Relaxed structures: HgBrI

The amount of Te in HgBrI was varied, by putting it in place of one Br atom in cells of 24 and 12 atoms. In each cell the atoms and the lattice relaxed.

Te substituting for Br in HgBrI (P-4m2), 12.5% Te, spin-polarized, relaxed in PBE+D3(BJ) (Quantum ESPRESSO):
24
Lattice="0 8.7344 0 -8.6279 0 0 4.3139 4.3672 11.6339" pbc="T T T"
Hg -6.471 1.991 0.212
Hg -6.471 6.743 0.212
Br -2.157 8.734 1.424
Br -6.471 4.367 1.538
Br -2.157 4.367 1.482
Te -6.471 8.734 2.064
I -4.264 2.178 3.974
I -0.05 2.178 3.974
I -4.264 6.556 3.974
I -0.05 6.556 3.974
Hg -4.341 4.367 5.792
Hg 0.027 4.367 5.792
Hg -4.281 8.734 5.807
Hg -0.033 8.734 5.807
I -2.157 4.367 7.583
I 2.157 4.367 7.626
I -2.157 8.734 7.64
I 2.157 8.734 7.585
Br -4.236 6.592 10.05
Br -0.078 6.592 10.05
Br -4.236 10.877 10.05
Br -0.078 10.877 10.05
Hg 2.157 6.588 11.476
Hg 2.157 10.881 11.476

Te substituting for Br in HgBrI (P-4m2), 25% Te, spin-polarized, relaxed in PBE+D3(BJ) (Quantum ESPRESSO):
12
Lattice="-4.2577 4.3947 0 -4.2577 -4.3947 0 4.2577 0 11.7036" pbc="T T T"
Hg -6.387 -1.98 0.054
Hg -6.387 1.98 0.054
Br -2.129 0 1.415
Te -6.387 0 1.931
I -4.258 -2.197 3.991
I -4.258 2.197 3.991
Hg -4.231 0 5.819
Hg -0.027 0 5.819
I 2.129 0 7.622
I -2.129 0 7.672
Br 0 -2.197 10.075
Br 0 2.197 10.075
